Relaxed structures: SnGeTe3

In SnGeTe3, one Sn atom in 6 was replaced by Cu, In or Bi. All runs used one cell of 30 atoms, in which the atoms and the lattice relaxed.

SnGeTe3 (Ima2), relaxed in r2SCAN (our DFT code):
{"group": "Ima2", "cell": {"a": 4.188, "b": 12.96, "c": 12.685}, "sites": [["Ge", "4b", 0.25, 0.243, 0.2728], ["Sn", "4b", 0.25, 0.5988, 0.0039], ["Te", "4b", 0.25, 0.2444, 0.9861], ["Te", "4b", 0.25, 0.5811, 0.7387], ["Te", "4b", 0.25, 0.6188, 0.2453]]}

SnGeTe3 (Ima2), relaxed in HISS (our DFT code) (doubtful: it relaxed to a cell whose proportions differ from the given one's by over 8%):
{"group": "Ima2", "cell": {"a": 4.114, "b": 13.457, "c": 12.781}, "sites": [["Ge", "4b", 0.25, 0.7402, 0.2733], ["Sn", "4b", 0.25, 0.1047, 0.0105], ["Te", "4b", 0.25, 0.073, 0.7333], ["Te", "4b", 0.25, 0.1292, 0.2463], ["Te", "4b", 0.25, 0.7455, 0.9835]]}

SnGeTe3 (Ima2), relaxed in LDA (CP2K):
{"group": "Ima2", "cell": {"a": 4.127, "b": 12.593, "c": 11.818}, "sites": [["Ge", "4b", 0.25, 0.7492, 0.2625], ["Sn", "4b", 0.25, 0.0951, 0.9975], ["Te", "4b", 0.25, 0.0938, 0.7355], ["Te", "4b", 0.25, 0.0971, 0.255], ["Te", "4b", 0.25, 0.7442, 0.9965]]}

Cu substituting for Sn in SnGeTe3 (Ima2), 1 in 6, relaxed in PBEsol (our DFT code):
30
Lattice="6.2334 -6.1044 5.9185 -6.2334 6.3305 6.1546 -6.2334 -6.1044 5.9185" pbc="T T T"
Te -1.039 0.906 2.352
Te -3.111 -1.057 3.138
Te 1.033 -1.057 3.138
Sn -3.118 -4.859 6.049
Sn 1.041 -4.859 6.049
Te -5.283 -2.956 6.089
Te -1.039 -2.838 6.08
Sn -5.248 5.236 6.071
Te -3.139 3.14 6.221
Ge -5.186 -2.965 8.808
Ge -1.039 -2.965 8.806
Ge 3.108 -2.965 8.808
Ge -7.272 3.276 8.911
Ge -3.108 3.264 8.935
Te -7.272 -1.147 9.029
Te -3.118 -1.135 8.951
Te 1.04 -1.135 8.951
Te -1.039 -7.132 9.142
Te -3.114 -4.982 9.238
Te 1.036 -4.982 9.238
Te -9.359 1.451 9.153
Te -5.186 1.451 9.153
Cu -1.039 -10.752 11.718
Te -3.028 -9.061 12.008
Sn -3.064 -0.869 11.989
Te -5.172 -2.965 12.139
Te -1.039 -2.973 12.101
Sn -7.272 -0.964 12.08
Ge -5.203 -2.841 14.853
Te -7.272 -4.678 15.335

Cu substituting for Sn in SnGeTe3 (Ima2), 1 in 6, relaxed in r2SCAN (our DFT code):
30
Lattice="6.2101 -6.3412 6.1031 -6.2101 6.8071 6.585 -6.2101 -6.3412 6.1031" pbc="T T T"
Te -1.035 0.898 2.193
Te -3.063 -0.919 3.2
Sn -3.138 -5.022 6.283
Sn 1.068 -5.022 6.283
Sn -5.184 5.518 6.346
Te -1.035 -3.004 6.449
Te -5.19 -2.994 6.456
Te -3.108 3.477 6.731
Ge -1.035 -3.022 9.147
Ge -5.115 -3.031 9.153
Ge 3.045 -3.031 9.153
Te -5.217 -7.26 9.303
Te -1.035 -7.256 9.408
Te -3.089 -1.207 9.412
Te 1.019 -1.207 9.412
Ge -7.245 3.645 9.352
Te -7.245 -1.299 9.509
Te -3.139 -5.225 9.62
Te 1.069 -5.225 9.62
Te -9.314 1.897 9.791
Te -5.177 1.897 9.791
Cu -1.035 -10.818 12.013
Sn -3.096 -0.823 12.45
Te -3.09 -9.336 12.559
Sn -7.245 -0.83 12.559
Te -5.173 -2.864 12.835
Te -1.035 -2.899 12.757
Ge -9.31 -2.669 15.537
Ge -5.181 -2.669 15.537
Te -7.245 -4.44 16.07

Cu substituting for Sn in SnGeTe3 (Ima2), 1 in 6, relaxed in HSE06 (our DFT code):
30
Lattice="6.174 -6.3341 6.0513 -6.174 6.8588 6.5921 -6.174 -6.3341 6.0513" pbc="T T T"
Te -1.029 0.889 2.182
Te -3.035 -0.866 3.198
Sn -3.115 -5.007 6.262
Sn 1.057 -5.007 6.262
Sn -5.162 5.582 6.308
Te -5.153 -2.999 6.442
Te -1.029 -2.996 6.428
Te -3.103 3.55 6.719
Ge -5.093 -3.019 9.138
Ge -1.029 -2.99 9.125
Ge 3.035 -3.019 9.138
Te -5.197 -7.2 9.249
Te -1.029 -7.219 9.355
Te -7.203 -1.275 9.437
Te -3.075 -1.184 9.358
Te 1.017 -1.184 9.358
Ge -7.203 3.708 9.351
Te -3.117 -5.233 9.588
Te 1.059 -5.233 9.588
Te -9.26 1.969 9.779
Te -5.146 1.969 9.779
Cu -1.029 -10.815 11.846
Sn -7.203 -0.782 12.445
Sn -3.07 -0.752 12.36
Te -3.079 -9.333 12.494
Te -1.029 -2.82 12.704
Te -5.129 -2.784 12.77
Ge -9.24 -2.612 15.476
Ge -5.166 -2.612 15.476
Te -7.203 -4.402 15.906

Cu substituting for Sn in SnGeTe3 (Ima2), 1 in 6, relaxed in LDA (CP2K):
30
Lattice="6.2098 -6.1408 5.908 -6.2098 6.2957 6.069 -6.2098 -6.1408 5.908" pbc="T T T"
Te -1.035 0.924 2.367
Te -3.097 -1.09 3.148
Te 1.027 -1.09 3.148
Sn -3.114 -4.914 6.014
Sn 1.044 -4.914 6.014
Te -5.242 -2.998 6.049
Te -1.035 -2.915 6.042
Sn -5.201 5.177 6.025
Te -3.11 3.104 6.136
Ge -5.163 -3 8.746
Ge -1.035 -3.015 8.746
Ge 3.093 -3 8.746
Ge -7.245 3.219 8.818
Ge -3.1 3.213 8.832
Te -3.1 -1.176 8.906
Te 1.03 -1.176 8.906
Te -7.245 -1.187 8.968
Te -9.324 1.391 9.05
Te -5.165 1.391 9.05
Te -1.035 -7.198 9.111
Te -3.108 -5.017 9.178
Te 1.038 -5.017 9.178
Cu -1.035 -10.815 11.714
Sn -3.078 -0.964 11.933
Te -3.037 -9.139 11.957
Te -5.17 -3.037 12.044
Te -1.035 -3.029 12.018
Sn -7.245 -1.029 12.005
Ge -5.179 -2.928 14.74
Te -7.245 -4.765 15.242

In substituting for Sn in SnGeTe3 (Ima2), 1 in 6, relaxed in PBEsol (our DFT code):
30
Lattice="6.2108 -6.261 5.998 -6.2108 6.2657 6.0027 -6.2108 -6.261 5.998" pbc="T T T"
Te -3.102 -1.161 3.162
Te 1.031 -1.161 3.162
Sn -3.114 -5.044 6.031
Sn 1.044 -5.044 6.031
Sn -5.252 5.089 6.042
Te -5.146 -2.986 6.052
Te -1.035 -3.025 6.053
Te -3.135 3.061 6.06
Ge -1.035 -3.156 8.811
Ge -5.175 -3.148 8.794
Ge 3.104 -3.148 8.794
Ge -7.246 3.128 8.825
Te -7.246 -1.238 8.981
Te -3.1 -1.239 8.987
Te 1.029 -1.239 8.987
Te -5.172 1.223 8.974
Te -7.246 -5.146 9.114
Te -1.035 -7.419 9.178
Te -3.106 -5.111 9.178
Te 1.035 -5.111 9.178
In -1.035 -11.247 12.005
Sn -7.246 -1.196 12.041
Sn -3.029 -1.172 12.04
Te -3.135 -9.247 12.05
Te -1.035 -3.287 12.061
Te -5.146 -3.2 12.058
Ge -9.312 -3.126 14.811
Ge -5.18 -3.126 14.811
Te -7.246 -5.06 14.962
Te -3.109 -5.038 14.972

In substituting for Sn in SnGeTe3 (Ima2), 1 in 6, relaxed in r2SCAN (our DFT code):
30
Lattice="6.2677 -6.4759 6.3341 -6.2677 6.4403 6.2968 -6.2677 -6.4759 6.3341" pbc="T T T"
Te -1.045 1.012 3.245
Te -3.127 -1.063 3.283
Sn -3.171 -5.21 6.29
Sn 1.081 -5.21 6.29
Sn -5.318 5.198 6.277
Te -5.209 -3.158 6.492
Te -1.045 -3.222 6.508
Te -3.161 3.191 6.474
Ge -1.045 -3.353 9.223
Ge -5.216 -3.329 9.184
Ge 3.127 -3.329 9.184
Ge -7.312 3.265 9.173
Te -9.403 1.485 9.526
Te -5.222 1.485 9.526
Te -5.23 -7.539 9.617
Te -3.133 -5.431 9.636
Te 1.044 -5.431 9.636
Te -7.312 -1.553 9.55
Te -3.13 -1.538 9.555
Te 1.041 -1.538 9.555
Te -1.045 -7.538 9.657
In -1.045 -11.661 12.604
Sn -7.312 -1.283 12.612
Sn -3.039 -1.278 12.611
Te -3.148 -9.634 12.826
Te -1.045 -3.402 12.802
Te -5.196 -3.285 12.808
Ge -9.389 -3.204 15.517
Ge -5.236 -3.204 15.517
Te -7.312 -5.021 15.812

In substituting for Sn in SnGeTe3 (Ima2), 1 in 6, relaxed in HSE06 (our DFT code):
30
Lattice="6.234 -6.5168 6.3147 -6.234 6.4604 6.2557 -6.234 -6.5168 6.3147" pbc="T T T"
Te -1.039 0.985 3.242
Te -3.111 -1.042 3.285
Sn -3.159 -5.246 6.237
Sn 1.081 -5.246 6.237
Sn -5.298 5.204 6.219
Te -3.149 3.221 6.443
Te -1.039 -3.279 6.489
Te -5.182 -3.206 6.474
Ge -7.273 3.287 9.134
Ge -5.19 -3.376 9.166
Ge -1.039 -3.396 9.205
Ge 3.112 -3.376 9.166
Te -7.273 -1.607 9.497
Te -3.114 -1.591 9.501
Te 1.036 -1.591 9.501
Te -9.35 1.512 9.458
Te -5.196 1.512 9.458
Te -5.201 -7.559 9.6
Te -1.039 -7.556 9.643
Te -3.116 -5.504 9.609
Te 1.038 -5.504 9.609
In -1.039 -11.73 12.536
Sn -7.273 -1.312 12.539
Sn -3.014 -1.313 12.534
Te -1.039 -3.427 12.745
Te -3.13 -9.723 12.788
Te -5.163 -3.295 12.758
Ge -9.34 -3.227 15.467
Ge -5.206 -3.227 15.467
Te -7.273 -5.038 15.728

In substituting for Sn in SnGeTe3 (Ima2), 1 in 6, relaxed in LDA (CP2K):
30
Lattice="6.1899 -6.2654 5.9529 -6.1899 6.2676 5.9551 -6.1899 -6.2654 5.9529" pbc="T T T"
Te -3.091 -1.172 3.139
Te 1.028 -1.172 3.139
Sn -3.101 -5.052 5.989
Sn 1.038 -5.052 5.989
Te -5.129 -3.015 6.005
Te -1.032 -3.05 6.005
Te -3.118 3.08 6.009
Sn -5.223 5.094 5.998
Ge -1.032 -3.155 8.744
Ge -5.159 -3.149 8.727
Ge 3.095 -3.149 8.727
Ge -7.222 3.126 8.755
Te -7.222 -1.238 8.909
Te -3.09 -1.239 8.917
Te 1.027 -1.239 8.917
Te -5.154 1.222 8.904
Te -7.222 -5.138 9.046
Te -1.032 -7.436 9.107
Te -3.096 -5.106 9.107
Te 1.033 -5.106 9.107
In -1.032 -11.275 11.922
Te -3.124 -9.28 11.958
Te -1.032 -3.261 11.966
Te -5.135 -3.185 11.962
Sn -7.222 -1.188 11.95
Sn -3.031 -1.171 11.951
Ge -9.28 -3.132 14.695
Ge -5.163 -3.132 14.695
Te -7.222 -5.066 14.85
Te -3.099 -5.043 14.857

Bi substituting for Sn in SnGeTe3 (Ima2), 1 in 6, relaxed in PBEsol (our DFT code):
30
Lattice="6.2645 -6.2876 5.9208 -6.2645 6.2888 5.9221 -6.2645 -6.2876 5.9208" pbc="T T T"
Te -3.149 -1.204 3.148
Te 1.061 -1.204 3.148
Sn -3.113 -5.073 5.941
Sn 1.025 -5.073 5.941
Sn -5.179 5.056 5.946
Te -5.148 -2.979 5.959
Te -1.044 -3.031 5.957
Te -3.119 3.041 5.958
Ge -5.223 -3.156 8.777
Ge -1.044 -3.163 8.755
Ge 3.135 -3.156 8.777
Te -7.309 -1.209 8.794
Te -3.144 -1.239 8.8
Te 1.056 -1.239 8.8
Te -5.216 1.211 8.797
Ge -7.309 3.149 8.763
Te -1.044 -7.463 9.052
Te -7.309 -5.117 9.07
Te -3.136 -5.118 9.055
Te 1.048 -5.118 9.055
Bi -1.044 -11.319 11.863
Te -3.205 -9.266 11.88
Te -5.234 -3.246 11.879
Te -1.044 -3.226 11.884
Sn -7.309 -1.198 11.86
Sn -3.174 -1.231 11.867
Te -7.309 -5.08 14.696
Te -3.137 -5.077 14.717
Ge -9.393 -3.137 14.69
Ge -5.224 -3.137 14.69

Bi substituting for Sn in SnGeTe3 (Ima2), 1 in 6, relaxed in LDA (CP2K):
30
Lattice="6.2338 -6.2936 5.8891 -6.2338 6.2976 5.8933 -6.2338 -6.2936 5.8891" pbc="T T T"
Te -3.13 -1.207 3.127
Te 1.052 -1.207 3.127
Sn -3.101 -5.09 5.912
Sn 1.023 -5.09 5.912
Te -1.039 -3.066 5.929
Te -5.118 -3.005 5.926
Te -3.103 3.071 5.931
Sn -5.151 5.072 5.918
Ge -5.196 -3.155 8.725
Ge -1.039 -3.162 8.707
Ge 3.118 -3.155 8.725
Ge -7.273 3.154 8.711
Te -7.273 -1.213 8.753
Te -3.129 -1.238 8.758
Te 1.051 -1.238 8.758
Te -5.192 1.216 8.757
Te -1.039 -7.476 9.004
Te -7.273 -5.11 9.029
Te -3.121 -5.115 9.006
Te 1.043 -5.115 9.006
Bi -1.039 -11.354 11.799
Te -3.193 -9.299 11.815
Te -5.209 -3.222 11.821
Te -1.039 -3.201 11.821
Sn -7.273 -1.187 11.804
Sn -3.161 -1.221 11.807
Te -7.273 -5.077 14.611
Te -3.12 -5.077 14.646
Ge -9.347 -3.14 14.616
Ge -5.199 -3.14 14.616
